Computed properties of Fe2CoNi (P3m1)

The starting structure is that of Co (P6_3/mmc), with 1/2 of the Co replaced by Fe and 1/4 of the Co replaced by Ni in one ordered arrangement.

Structure relaxed by PBE in the program VASP. Relaxed separately: the machine-learned potential MACE-MPA-0.

Computing times, on virtual CPUs of a shared server
Method | k-points | One run
PBE (VASP) | 16×16×4 | 2.8 min on 1 CPU
LAK (VASP) | 16×16×4 | 11 min on 2 CPUs
MACE-MPA-0 | n/a | under 1 s on 1 CPU
One run is the wall time to compute the 4-atom cell from scratch, at fixed geometry with those k-points, plus any analysis of its bands, orbitals and charges, which differs between methods.

The plasma energy is the unscreened one, from the bands' slopes on the Fermi surface, which was sampled on a fine grid of its own, and not on the k-mesh. It is not the plasmon's energy, which is shifted by transitions between bands. Among metals that have been measured, Drude fits to optical data mostly come within 10% of such values for simple and noble metals. They are up to about 40% lower for transition metals and their compounds, and lower still for strongly correlated ones. The mean over directions is a root mean square. The spins were started parallel, and another order may lie lower.

data_Fe2CoNi
_symmetry_space_group_name_H-M 'P3m1'
_symmetry_Int_Tables_number 156
_cell_length_a 2.505
_cell_length_b 2.505
_cell_length_c 8.361
_cell_angle_alpha 90
_cell_angle_beta 90
_cell_angle_gamma 120
loop_
_atom_site_label
_atom_site_fract_x
_atom_site_fract_y
_atom_site_fract_z
Fe1 0.3333 0.6667 0.1211
Fe2 0.6667 0.3333 0.3813
Co1 0.6667 0.3333 0.8702
Ni1 0.3333 0.6667 0.6274

At 0 K, MACE-MPA-0 finds no imaginary vibration in a supercell of 64 atoms. In PBE it is unstable against its elements.

Property | Method and value
Formation energy (eV/atom) | PBE gives 0.061, MACE-MPA-0 gives 0.050
Spin moment per atom (μB) | PBE gives 1.83
Volume per atom (Å³) | PBE gives 11.36, MACE-MPA-0 gives 11.62
Drude plasma energy (mean over directions), in eV | PBE gives 5.25

It has no band gap in PBE, and the states at the Fermi level are mainly Fe d and Co d. PBEsol in the program GPAW has no result, as it didn't converge within the allowed steps.